Tetragonal HfTiCu2Ge2 from first principles

The starting structure is that of HfCuGe (I4/mmm), with half of the Hf replaced by Ti in one ordered arrangement.

The geometry is from PBEsol (Quantum ESPRESSO, 45 Ry cutoff) under symmetry constraints. Values from the machine-learned potential PET-OMat-S follow a separate relaxation.

Computing times, on virtual CPUs of a shared server
Method | k-points | One run
PBEsol (Quantum ESPRESSO) | 11×11×11 | 1.9 min on 8 CPUs
PET-OMat-S | n/a | under 1 s on 1 CPU
One run is the wall time to compute the 6-atom cell from scratch, at fixed geometry with those k-points, plus any analysis of its bands, orbitals and charges, which differs between methods.

The density of states is a broadened average over interpolated bands, and can be 20% or more from the value at the Fermi level itself.

The crystal is tetragonal (I4mm). Its primitive cell in POSCAR format:
HfTiCu2Ge2
1.0
0 -3.6831 0
-3.6831 0 0
1.8415 -1.8415 -6.6033
Ti Cu Ge Hf
1 2 2 1
Direct
0.3307 0.6693 0.3386
0.9986 0.5014 0.0027
0.4986 0.0014 0.0027
0.1295 0.8705 0.741
0.8716 0.1284 0.2567
0.6709 0.3291 0.6582

Formation energy (eV/atom): PBEsol gives −0.533, PET-OMat-S gives −0.440
Volume per atom (Å³): PBEsol gives 14.93, PET-OMat-S gives 15.52
Bulk modulus (GPa): PET-OMat-S gives 132
Density of states at E_F (states/eV per atom): PBEsol gives 0.33

It has no band gap in PBEsol, and the states at the Fermi level are mainly Ti d and Hf d.

At 0 K, PET-OMat-S finds no imaginary vibration in a supercell of 24 atoms.